Relaxed structures: OsAgS3

In OsAgS3, one Os atom in 6 was replaced by Ru, W or Ir. All runs used one cell of 30 atoms, in which the atoms and the lattice relaxed.

Ru substituting for Os in OsAgS3 (R3c), 1 in 6, relaxed in PBE (VASP):
30
Lattice="-3.1418 5.4418 0 3.1418 5.4418 0 0 0 -15.9824" pbc="T T T"
Ag 0 7.256 -15.428
S 0.814 1.76 -14.499
S -2.024 3.857 -14.499
S 1.211 5.266 -14.499
Os 0 3.628 -13.391
Ag 0 0 -12.774
S -1.116 2.041 -11.844
S 1.932 3.455 -11.844
S -0.816 5.388 -11.844
Os 0 7.256 -10.742
Ag 0 3.628 -10.103
S 1.11 5.68 -9.187
S -1.92 7.083 -9.187
S 0.81 9.005 -9.187
Ru 0 0 -8.114
Ag 0 7.256 -7.443
S -0.81 1.771 -6.514
S 2.013 3.854 -6.514
S -1.203 5.258 -6.514
Os 0 3.628 -5.453
Ag 0 0 -4.812
S 1.113 2.039 -3.838
S -1.933 3.459 -3.838
S 0.82 5.386 -3.838
Os 0 7.256 -2.76
Ag 0 3.628 -2.116
S -1.116 5.672 -1.177
S 1.929 7.081 -1.177
S -0.813 9.014 -1.177
Os 0 0 -0.093

W substituting for Os in OsAgS3 (R3c), 1 in 6, relaxed in PBE (VASP):
30
Lattice="-3.163 5.4785 0 3.163 5.4785 0 0 0 -15.9124" pbc="T T T"
Ag 0 7.305 -15.384
S 0.823 1.779 -14.489
S -2.034 3.876 -14.489
S 1.211 5.302 -14.489
Os 0 3.652 -13.441
Ag 0 0 -12.73
S -1.129 2.059 -11.843
S 1.944 3.471 -11.843
S -0.815 5.426 -11.843
Os 0 7.305 -10.763
Ag 0 3.652 -10.088
S 1.174 5.73 -9.247
S -1.95 7.075 -9.247
S 0.777 9.108 -9.247
W 0 0 -8.158
S -0.761 1.845 -6.527
S 1.946 3.896 -6.527
S -1.184 5.215 -6.527
Ag 0 7.305 -6.522
Os 0 3.652 -5.178
Ag 0 0 -4.846
S 1.127 2.027 -3.823
S -1.972 3.489 -3.823
S 0.844 5.441 -3.823
Os 0 7.305 -2.713
Ag 0 3.652 -2.047
S -1.137 5.697 -1.21
S 1.961 7.123 -1.21
S -0.823 9.094 -1.21
Os 0 0 -0.097

Ir substituting for Os in OsAgS3 (R3c), 1 in 6, relaxed in PBE (VASP):
30
Lattice="-3.1434 5.4445 0 3.1434 5.4445 0 0 0 -15.983" pbc="T T T"
Ag 0 7.259 -15.432
S 0.815 1.762 -14.509
S -2.024 3.858 -14.509
S 1.21 5.269 -14.509
Os 0 3.63 -13.392
Ag 0 0 -12.781
S -1.125 2.041 -11.861
S 1.938 3.449 -11.861
S -0.813 5.398 -11.861
Os 0 7.259 -10.746
Ag 0 3.63 -10.146
S 1.08 5.673 -9.176
S -1.914 7.117 -9.176
S 0.834 8.988 -9.176
Ir 0 0 -8.071
Ag 0 7.259 -7.46
S -0.828 1.751 -6.493
S 2.041 3.852 -6.493
S -1.213 5.286 -6.493
Os 0 3.63 -5.45
Ag 0 0 -4.775
S 1.115 2.049 -3.842
S -1.926 3.454 -3.842
S 0.811 5.386 -3.842
Os 0 7.259 -2.751
Ag 0 3.63 -2.12
S -1.119 5.672 -1.186
S 1.934 7.084 -1.186
S -0.815 9.022 -1.186
Os 0 0 -0.096
